Trigonal ZrTi6Ge4 from first principles

The starting structure is a calculated one from the Open Quantum Materials Database.

How was it computed?
Our DFT code relaxed the cell in r2SCAN, with our DFT code's soft PAW datasets, plane waves to 500 eV, Gaussian smearing of 0.1 eV. That geometry also served for the hybrid HSE06 (our DFT code). A copy was also relaxed with PBEsol (our DFT code) and the machine-learned potential PET-OMat-S.

Computing times, on virtual CPUs of a shared AMD EPYC server
Method | k-points | One run
r2SCAN (our DFT code) | 7×7×7 | 79 s on 1 CPU
r2SCAN (GPAW) | 7×7×7 | not given
PBEsol (our DFT code) | 7×7×7 | 52 s on 1 CPU
r2SCAN+SOC (our DFT code) | 7×7×7 | 1.9 min on 2 CPUs
HSE06 (our DFT code) | 7×7×7 | 2.4 min on 12 CPUs
HSE12s (our DFT code) | 7×7×7 | 97 s on 12 CPUs
PET-OMat-S | n/a | under 1 s on 1 CPU
One run is the wall time to compute the 11-atom cell from scratch, at fixed geometry with those k-points, plus any analysis of its bands, orbitals and charges, which differs between methods.

HSE06 tends to make a metal's bands too wide and its moments too large, so a GGA is often nearer to measurement. The density of states is a broadened average over interpolated bands, and can be 20% or more from the value at the Fermi level itself.

Where are the atoms?
The crystal is trigonal (R-3m). Its primitive cell in extended XYZ format, in Å:
11
Lattice="-5.4608 0 0 2.7304 -4.7292 0 2.7304 1.5764 7.0467" pbc="T T T"
Ti -1.373 -2.36 2.198
Ti 1.373 -0.793 4.849
Ti -2.73 -0.009 2.198
Ti 2.73 -3.144 4.849
Ti 1.373 -2.36 2.198
Ti -1.373 -0.793 4.849
Ge 0 0 2.666
Ge 0 -3.153 4.38
Ge 0 0 7.039
Ge 0 -3.153 0.008
Zr 0 0 0

What is known of its stability?
At 0 K, PBEsol finds no imaginary vibration at the zone centre.

What does the calculation predict?
Formation energy (eV/atom): r2SCAN gives −0.662, PBEsol gives −0.686, PET-OMat-S gives −0.633
Volume per atom (Å³): r2SCAN gives 16.54, PBEsol gives 16.11, PET-OMat-S gives 16.66
Bulk modulus (GPa): PBEsol gives 137, PET-OMat-S gives 122
Density of states within 0.4 eV of E_F (states/eV per atom): r2SCAN gives 0.90, HSE06 gives 0.67, PBEsol gives 0.95
Highest phonon at Γ (cm⁻¹): PBEsol gives 325, PET-OMat-S gives 318

It has no band gap in r2SCAN, and the states at the Fermi level are mainly Ti d. It has none in HSE06 or HSE12s either.